Crystal record: Ga4AlAs3Sb2 (Cm)

The starting structure is that of GaAs (F-43m), with 1/5 of the Ga replaced by Al and 2/5 of the As replaced by Sb in one ordered arrangement.

Method
VASP relaxed the cell in PBE, with PBE PAW potentials (Al, Ga_d, As, Sb), a 450 eV cutoff, Gaussian smearing of 0.02 eV. A copy was also relaxed with the machine-learned potential SevenNet-l3i5.

Computing times, on virtual CPUs of a shared server
Method | k-points | One run
PBE (VASP) | 7×7×7 | 3.2 min on 4 CPUs
SevenNet-l3i5 | n/a | under 1 s on 1 CPU
One run is the wall time to compute the 10-atom cell from scratch, at fixed geometry with those k-points, plus any analysis of its bands, orbitals and charges, which differs between methods.

Structure
The crystal is monoclinic, Cm (No. 8), with a = 13.912 Å, b = 4.199 Å, c = 10.273 Å, β = 119.6°. Its sites are Al 2a (0.6004, 0, 0.4183); Ga 2a (0.9940, 0, 0.9986), 2a (0.2086, 0, 0.8044), 2a (0.3880, 0, 0.5801), 2a (0.8085, 0, 0.1988); As 2a (0.8008, 0, 0.9498), 2a (0.1985, 0, 0.5538), 2a (0.4006, 0, 0.3452); Sb 2a (0.6034, 0, 0.1592), 2a (0.9972, 0, 0.7419). Al has 3 As at 2.50 to 2.52 and 1 Sb at 2.68 Å.

Properties
Method | Band gap (eV) | Formation energy (eV/atom) | Volume per atom (Å³) | Bulk modulus (GPa)
PBE | 0.03 | −0.273 | 26.09 | n/a
SevenNet-l3i5 | n/a | −0.270 | 26.02 | 52

The PBE gap is so narrow that the bands may be crossed or inverted. The hybrid HSE06@PBE in the program GPAW has no result, as it needs a gap in the underlying bands, and they have none.

Stability
At 0 K, SevenNet-l3i5 finds no imaginary vibration in a supercell of 80 atoms.